Relaxed structures: Hf4N3

The amount of H in Hf4N3 was varied, by putting it in place of one N atom (site 2 of 3) in cells of 28 and 14 atoms. In each cell the atoms and the lattice relaxed.

H substituting for N (site 2 of 3) in Hf4N3 (R3m), 8.33% H, relaxed in PBEsol (VASP):
{"group": "R3m", "cell": {"a": 6.333, "c": 31.23}, "sites": [["H", "3a", 0, 0, 0.0005], ["Hf", "3a", 0, 0, 0.2058], ["Hf", "3a", 0, 0, 0.3731], ["Hf", "3a", 0, 0, 0.6263], ["Hf", "3a", 0, 0, 0.7903], ["Hf", "9b", 0.0083, 0.5042, 0.3757], ["Hf", "9b", 0.1668, 0.3335, 0.1243], ["Hf", "9b", 0.1668, 0.3336, 0.5401], ["Hf", "9b", 0.1695, 0.339, 0.9586], ["N", "3a", 0, 0, 0.4999], ["N", "3a", 0, 0, 0.9161], ["N", "9b", 0.0009, 0.5005, 0.0022], ["N", "9b", 0.0012, 0.5006, 0.9147], ["N", "9b", 0.0015, 0.5008, 0.5005]]}

H substituting for N (site 2 of 3) in Hf4N3 (R3m), 16.7% H, relaxed in PBEsol (VASP):
14
Lattice="1.584 2.7436 0 3.168 0 0 0 -1.8291 -20.8098" pbc="T T T"
Hf 3.168 0 -19.481
N 1.584 0.915 -18.202
Hf 1.584 -0.915 -16.87
N 3.168 0 -15.623
Hf 1.584 0.915 -14.306
Hf 3.168 0 -11.705
N 1.584 -0.915 -10.465
Hf 1.584 0.915 -9.12
N 3.168 1.829 -7.739
Hf 3.168 0 -6.434
N 1.584 0.915 -5.2
Hf 3.168 1.829 -3.878
Hf 1.584 0.915 -1.293
H 3.168 0 -0.045

H substituting for N (site 2 of 3) in Hf4N3 (R3m), 16.7% H, relaxed in r2SCAN (VASP):
14
Lattice="1.5921 2.7576 0 3.1842 0 0 0 -1.8384 -20.9436" pbc="T T T"
Hf 3.184 0 -19.619
N 1.592 0.919 -18.307
Hf 1.592 -0.919 -16.974
N 3.184 0 -15.747
Hf 1.592 0.919 -14.385
Hf 3.184 0 -11.785
N 1.592 -0.919 -10.534
Hf 1.592 0.919 -9.178
N 3.184 1.838 -7.768
Hf 3.184 0 -6.479
N 1.592 0.919 -5.255
Hf 3.184 1.838 -3.885
Hf 1.592 0.919 -1.301
H 3.184 0 -0.046
